Magnetic moments of Co3Al9Si (P63/mmc)

The starting structure is that of Mn3Al9Si (P63/mmc), with Mn replaced by Co.

Method
VASP relaxed the atoms and the lattice in PBE, with PBE PAW potentials (Al, Si, Co), a 520 eV cutoff, Gaussian smearing of 0.1 eV and 4×4×4 k-points along the computed cell's own vectors. The spins are collinear and spin–orbit coupling is left out, so no moment has an orbital part. An atom's moment is the part within a sphere round it, so the atoms' moments needn't add up to the cell's.

Computing times, on virtual CPUs of a shared server
Method | k-points | Work | Runs | Total CPU time
PBE (VASP) | 4×4×4 | 1 cell of 26 atoms, relaxed | 4 | 76 min
A total includes any relaxation, mostly from another method's geometry, and further runs for band edges, spin states, other properties or references, whose cells and meshes can differ.

The PBE formation energy is against the pure elements, each relaxed by the same method, and has no fitted corrections. In a test on known compounds, such values lay typically 0.05 eV per atom from measured enthalpies, and over 0.18 in one case of ten. It doesn't show whether the crystal is stable against other compounds.

Structure
The crystal is hexagonal (P63/mmc). Its 26-atom cell in extended XYZ format, in Å:
26
Lattice="7.4523 0 0 -3.7261 6.4539 0 0 0 7.4677" pbc="T T T"
Al 5.186 1.309 7.003
Al 5.186 1.309 4.199
Al -1.46 5.145 0.465
Al 0 2.617 0.465
Al 1.46 5.145 0.465
Al 2.266 1.309 4.199
Al 0 5.938 5.601
Al 2.31 2.969 1.867
Al 5.143 2.969 1.867
Al 3.726 3.837 4.199
Al 1.416 3.485 5.601
Al 3.726 0.516 1.867
Al 0 2.617 3.269
Al -1.416 3.485 5.601
Al 2.266 1.309 7.003
Al 1.46 5.145 3.269
Al -1.46 5.145 3.269
Al 3.726 3.837 7.003
Si 0 0 3.734
Si 0 0 0
Co 2.367 5.669 5.601
Co -2.367 5.669 5.601
Co 3.726 4.885 1.867
Co 1.359 0.785 1.867
Co 6.093 0.785 1.867
Co 0 1.569 5.601

Spin moments in μB, in the same order of atoms:
PBE: 0.00 0.00 0.00 0.00 0.00 0.00 0.00 0.00 0.00 0.00 0.00 0.00 0.00 0.00 0.00 0.00 0.00 0.00 0.00 0.00 0.00 0.00 0.00 0.00 0.00 0.00

Results
Net spin moment of the 26-atom cell: PBE gives 0.00 μB
Formation energy: PBE gives −0.363 eV/atom
Volume: PBE gives 13.81 Å³ per atom

In PBE the state given has no atom with a moment of 0.1 μB or more, and no gap or one of under 0.1 eV. Its spins started with sizes of 2.5 μB on Co. The crystal was first relaxed from a start with parallel spins, and two other patterns of signs were then tried at that geometry. Both ended with much the same moments as the first. An order that wasn't tried may lie lower. The relaxation kept the symmetry of the atoms and their starting spins. Any distortions of under 0.02 Å were then averaged out.